Relaxed structures: NbWV2O8

One point defect at a time was put into NbWV2O8: V vacancy (site 1 of 2); W-on-V antisite (site 1 of 2); Nb-on-V antisite (site 2 of 2). The perfect cell has 24 atoms. Its lattice was held, and the atoms relaxed.

A neutral V vacancy (site 1 of 2) in NbWV2O8 (Cmm2), 24-atom cell, spin-polarized, relaxed in PBEsol (VASP):
23
Lattice="0 6.6218 0 -6.6897 0 0 3.3448 -3.3109 5.7177" pbc="T T T"
Nb -3.345 0 1.334
Nb 0 3.311 1.32
O -4.631 3.311 1.476
O -2.059 3.311 1.476
O -5.299 0 1.586
O -1.39 0 1.586
W 0 0 2.793
O -3.345 -1.34 2.905
O -3.345 1.34 2.905
O 0 1.941 2.906
O 0 4.681 2.906
W -3.345 3.311 3.069
O -1.906 3.311 4.168
O 1.906 3.311 4.168
V -3.345 0 4.309
O -1.348 0 4.307
O 1.348 0 4.307
V 0 3.311 4.301
O 0 -1.936 5.712
O -3.345 -1.25 5.665
V 0 0 5.656
O -3.345 1.25 5.665
O 0 1.936 5.712

A neutral W-on-V antisite (site 1 of 2) in NbWV2O8 (Cmm2), 24-atom cell, spin-polarized, relaxed in PBEsol (VASP):
24
Lattice="0 6.6218 0 -6.6897 0 0 3.3448 -3.3109 5.7177" pbc="T T T"
O 0 1.918 0.003
O 0 4.704 0.003
Nb -3.345 0 1.321
O -5.367 0 1.434
O -1.323 0 1.434
O -4.673 3.311 1.435
O -2.017 3.311 1.435
Nb 0 3.311 1.436
O -3.345 -1.356 2.892
O -3.345 1.356 2.892
O 0 1.925 2.866
W -3.345 3.311 2.941
O 0 4.697 2.866
W 0 0 3.043
V -3.345 0 4.31
O -1.457 0 4.323
O 1.457 0 4.323
O -1.855 3.311 4.261
V 0 3.311 4.347
O 1.855 3.311 4.261
V 0 0 5.537
W -3.345 3.311 5.548
O 0 -1.892 5.711
O 0 1.892 5.711

A neutral Nb-on-V antisite (site 2 of 2) in NbWV2O8 (Cmm2), 24-atom cell, spin-polarized, relaxed in PBEsol (VASP):
24
Lattice="0 6.6218 0 -6.6897 0 0 3.3448 -3.3109 5.7177" pbc="T T T"
O 0 1.828 0.085
O 0 4.794 0.085
Nb -3.345 0 1.301
O -5.353 0 1.442
O -1.336 0 1.442
O -4.675 3.311 1.448
O -2.015 3.311 1.448
Nb 0 3.311 1.396
O -3.345 -1.369 2.842
W 0 0 2.833
O -3.345 1.369 2.842
O 0 1.927 2.954
W -3.345 3.311 2.978
O 0 4.694 2.954
O -1.39 0 4.224
O 1.39 0 4.224
O -1.896 3.311 4.285
V 0 3.311 4.299
O 1.896 3.311 4.285
Nb -3.345 0 4.431
V -3.345 3.311 5.481
O 0 -1.92 5.696
V 0 0 5.659
O 0 1.92 5.696
